Relaxed structures: Ti2W2C3

In Ti2W2C3, every W atom was replaced by V, Nb or Mo. Each began in the structure of Ti2W2C3, and the atoms and the lattice relaxed within its symmetry.

Ti2W2C3 (I4/mmm), relaxed in PBEsol (our DFT code):
{"group": "I4/mmm", "cell": {"a": 4.276, "c": 8.647}, "sites": [["C", "2a", 0, 0, 0], ["C", "4d", 0, 0.5, 0.25], ["Ti", "4c", 0, 0.5, 0], ["W", "4e", 0, 0, 0.232]]}

Ti2W2C3 (I4/mmm), relaxed in vdW-DF-cx (VASP):
{"group": "I4/mmm", "cell": {"a": 4.292, "c": 8.664}, "sites": [["C", "2a", 0, 0, 0], ["C", "4d", 0, 0.5, 0.25], ["Ti", "4c", 0, 0.5, 0], ["W", "4e", 0, 0, 0.2329]]}

Ti2V2C3 (I4/mmm), relaxed in PBEsol (our DFT code):
{"group": "I4/mmm", "cell": {"a": 4.137, "c": 8.541}, "sites": [["C", "2a", 0, 0, 0], ["C", "4d", 0, 0.5, 0.25], ["Ti", "4c", 0, 0.5, 0], ["V", "4e", 0, 0, 0.2304]]}

Ti2V2C3 (I4/mmm), relaxed in vdW-DF-cx (VASP):
{"group": "I4/mmm", "cell": {"a": 4.153, "c": 8.572}, "sites": [["C", "2a", 0, 0, 0], ["C", "4d", 0, 0.5, 0.25], ["Ti", "4c", 0, 0.5, 0], ["V", "4e", 0, 0, 0.231]]}

Ti2Nb2C3 (I4/mmm), relaxed in PBEsol (our DFT code):
{"group": "I4/mmm", "cell": {"a": 4.37, "c": 8.758}, "sites": [["C", "2a", 0, 0, 0], ["C", "4d", 0, 0.5, 0.25], ["Nb", "4e", 0, 0, 0.2353], ["Ti", "4c", 0, 0.5, 0]]}

Ti2Nb2C3 (I4/mmm), relaxed in vdW-DF-cx (VASP):
{"group": "I4/mmm", "cell": {"a": 4.398, "c": 8.786}, "sites": [["C", "2a", 0, 0, 0], ["C", "4d", 0, 0.5, 0.25], ["Nb", "4e", 0, 0, 0.2363], ["Ti", "4c", 0, 0.5, 0]]}

Ti2Mo2C3 (I4/mmm), relaxed in PBEsol (our DFT code):
{"group": "I4/mmm", "cell": {"a": 4.273, "c": 8.63}, "sites": [["C", "2a", 0, 0, 0], ["C", "4d", 0, 0.5, 0.25], ["Mo", "4e", 0, 0, 0.2321], ["Ti", "4c", 0, 0.5, 0]]}

Ti2Mo2C3 (I4/mmm), relaxed in vdW-DF-cx (VASP):
{"group": "I4/mmm", "cell": {"a": 4.284, "c": 8.648}, "sites": [["C", "2a", 0, 0, 0], ["C", "4d", 0, 0.5, 0.25], ["Mo", "4e", 0, 0, 0.2326], ["Ti", "4c", 0, 0.5, 0]]}

Ti2Nb2C3 (I4/mmm), held on the lattice of Ti2W2C3, relaxed in r2SCAN (our DFT code):
{"group": "I4/mmm", "cell": {"a": 4.3, "c": 8.702}, "sites": [["C", "2a", 0, 0, 0], ["C", "4d", 0, 0.5, 0.25], ["Nb", "4e", 0, 0, 0.2363], ["Ti", "4c", 0, 0.5, 0]]}

Ti2Nb2C3 (I4/mmm), held on the lattice of Ti2W2C3, relaxed in PBEsol (our DFT code):
{"group": "I4/mmm", "cell": {"a": 4.276, "c": 8.647}, "sites": [["C", "2a", 0, 0, 0], ["C", "4d", 0, 0.5, 0.25], ["Nb", "4e", 0, 0, 0.2371], ["Ti", "4c", 0, 0.5, 0]]}

Ti2Nb2C3 (I4/mmm), held on the lattice of Ti2W2C3, relaxed in vdW-DF-cx (VASP):
{"group": "I4/mmm", "cell": {"a": 4.292, "c": 8.664}, "sites": [["C", "2a", 0, 0, 0], ["C", "4d", 0, 0.5, 0.25], ["Nb", "4e", 0, 0, 0.2384], ["Ti", "4c", 0, 0.5, 0]]}
